TaNiGa (Cmcm)

TaNiGa was modelled from TaNiGa (F-43m) by relaxing it anew from a structure of space group Cmcm.

r2SCAN: meta-GGA DFT (VASP), gave the structure
HSE06: hybrid DFT (VASP), at the r2SCAN geometry
RPA@r2SCAN: random-phase approximation (VASP), at the r2SCAN geometry

Computing times, on virtual CPUs of a shared Intel Xeon server
Method | k-points | One run
r2SCAN (VASP) | 10×10×10 | not given
r2SCAN (GPAW) | 10×10×10 | 8.2 min on 8 CPUs
rSCAN (VASP) | 10×10×10 | not given
HSEsol (VASP) | 6×6×5 | not given
HSE06 (VASP) | 10×10×10 | not given
RPA@r2SCAN (VASP) | n/a | not given
PBEsol+DMFT (w2dynamics) | 8×10×10 | not given
One run is the wall time to compute the 6-atom cell from scratch, at fixed geometry with those k-points, plus any analysis of its bands, orbitals and charges, which differs between methods. HSE06 (VASP) takes its exact exchange from every second k-point along each axis. The RPA's time for a cell covers about twenty starts of its program, on the primitive cell and several k-meshes, which count as one run. DMFT's k-points and times are for primitive cells, which can have fewer atoms, and one run covers its bands and all the iterations of its loop.

The properties listed below are for a state with no moment on Ni. The RPA's numerical error is about 5 meV per atom in a crystal with a clear gap and 15 in one without, or at times three times that, so it doesn't resolve smaller differences. Its formation energies count from magnetic elements whose own energies can be 0.1 to 0.2 eV per atom off. HSE06 tends to make a metal's bands too wide and its moments too large, so a GGA is often nearer to measurement. The density of states is a broadened average over interpolated bands, and can be 20% or more from the value at the Fermi level itself.

data_TaNiGa
_symmetry_space_group_name_H-M 'Cmcm'
_symmetry_Int_Tables_number 63
_cell_length_a 3.967
_cell_length_b 10.925
_cell_length_c 3.92
_cell_angle_alpha 90
_cell_angle_beta 90
_cell_angle_gamma 90
loop_
_atom_site_label
_atom_site_fract_x
_atom_site_fract_y
_atom_site_fract_z
Ni1 0 0.2562 0.25
Ga1 0 0.6035 0.25
Ta1 0 0.0938 0.75

Property | Method and value
Formation energy (eV/atom) | r2SCAN gives −0.304, RPA@r2SCAN gives −0.301
Volume per atom (Å³) | r2SCAN gives 14.16
Density of states at E_F (states/eV per atom) | r2SCAN gives 0.39, HSE06 gives 0.27

It has no band gap in r2SCAN, and the states at the Fermi level are mainly Ni d and Ta d. It has none in HSE06 either. Dynamical mean-field theory (PBEsol+DMFT in w2dynamics; U = 8.5 eV and J = 0.93 eV on Ni d) describes the paramagnet at 600 K. Such results depend on U and J. The paramagnet is a Fermi liquid. It has a mass enhancement of 1.1 and no large unscreened d moment.

A sample of this composition has been made, with a cell that fits P63/mmc (Heletta et al., 2019).

At 0 K, the machine-learned potential SevenNet-l3i5 finds no imaginary vibration in a supercell of 48 atoms. In r2SCAN another structure, of space group F-43m, lies 86 meV/atom lower. In RPA@r2SCAN (VASP), at the r2SCAN geometry, another structure, of space group F-43m, lies 49 meV/atom lower. Between two structures, the frozen 4f shell of Ta can add up to 5 meV per atom for each 1% by which their volumes differ.